Relaxed structures: LiAlO2

In LiAlO2, one Li atom in 16 was replaced by Na, Zn or Cd. All runs used one cell of 64 atoms, in which the atoms and the lattice relaxed.

LiAlO2 (R-3m), relaxed in r2SCAN+rVV10 (VASP):
{"group": "R-3m", "cell": {"a": 2.791, "c": 14.093}, "sites": [["Al", "3b", 0, 0, 0.5], ["Li", "3a", 0, 0, 0], ["O", "6c", 0, 0, 0.2387]]}

Na substituting for Li in LiAlO2 (R-3m), 1 in 16, relaxed in LDA (VASP):
{"group": "R-3m", "cell": {"a": 11.141, "c": 14.105}, "sites": [["Al", "3b", 0, 0, 0.5], ["Al", "9d", 0, 0.5, 0.5], ["Al", "18g", 0, 0.2499, 0.5], ["Al", "18h", 0.0838, 0.1675, 0.1691], ["Li", "9e", 0, 0.5, 0], ["Li", "18f", 0, 0.2534, 0], ["Li", "18h", 0.0834, 0.1667, 0.6658], ["Na", "3a", 0, 0, 0], ["O", "6c", 0, 0, 0.2407], ["O", "18h", 0.0005, 0.5003, 0.7616], ["O", "18h", 0.0832, 0.1664, 0.4279], ["O", "18h", 0.0847, 0.1694, 0.9016], ["O", "36i", 0.0005, 0.2513, 0.24]]}

Zn substituting for Li in LiAlO2 (R-3m), 1 in 16, spin-polarized, relaxed in LDA (VASP):
{"group": "R-3m", "cell": {"a": 11.174, "c": 14.222}, "sites": [["Al", "3b", 0, 0, 0.5], ["Al", "9d", 0, 0.5, 0.5], ["Al", "18g", 0, 0.2497, 0.5], ["Al", "18h", 0.0841, 0.1682, 0.1708], ["Li", "9e", 0, 0.5, 0], ["Li", "18f", 0, 0.2538, 0], ["Li", "18h", 0.0833, 0.1666, 0.665], ["O", "6c", 0, 0, 0.2416], ["O", "18h", 0.0007, 0.5004, 0.7627], ["O", "18h", 0.0831, 0.1661, 0.4283], ["O", "18h", 0.085, 0.17, 0.8985], ["O", "36i", 0.0007, 0.2521, 0.2403], ["Zn", "3a", 0, 0, 0]]}

Cd substituting for Li in LiAlO2 (R-3m), 1 in 16, spin-polarized, relaxed in LDA (VASP):
{"group": "R-3m", "cell": {"a": 11.207, "c": 14.429}, "sites": [["Al", "3b", 0, 0, 0.5], ["Al", "9d", 0, 0.5, 0.5], ["Al", "18g", 0, 0.2494, 0.5], ["Al", "18h", 0.0845, 0.169, 0.1742], ["Cd", "3a", 0, 0, 0], ["Li", "9e", 0, 0.5, 0], ["Li", "18f", 0, 0.2588, 0], ["Li", "18h", 0.0828, 0.1655, 0.6634], ["O", "6c", 0, 0, 0.2449], ["O", "18h", 0.0012, 0.5006, 0.7646], ["O", "18h", 0.0828, 0.1657, 0.4291], ["O", "18h", 0.0852, 0.1704, 0.8922], ["O", "36i", 0.0011, 0.2538, 0.2411]]}

Cd substituting for Li in LiAlO2 (R-3m), 1 in 16, spin-polarized, relaxed in r2SCAN+rVV10 (VASP):
{"group": "R-3m", "cell": {"a": 11.254, "c": 14.574}, "sites": [["Al", "3b", 0, 0, 0.5], ["Al", "9d", 0, 0.5, 0.5], ["Al", "18g", 0, 0.2494, 0.5], ["Al", "18h", 0.0845, 0.169, 0.1742], ["Cd", "3a", 0, 0, 0], ["Li", "9e", 0, 0.5, 0], ["Li", "18f", 0, 0.2582, 0], ["Li", "18h", 0.0829, 0.1657, 0.6635], ["O", "6c", 0, 0, 0.2442], ["O", "18h", 0.0012, 0.5006, 0.7652], ["O", "18h", 0.0828, 0.1656, 0.4298], ["O", "18h", 0.0853, 0.1706, 0.8915], ["O", "36i", 0.0012, 0.2539, 0.2404]]}
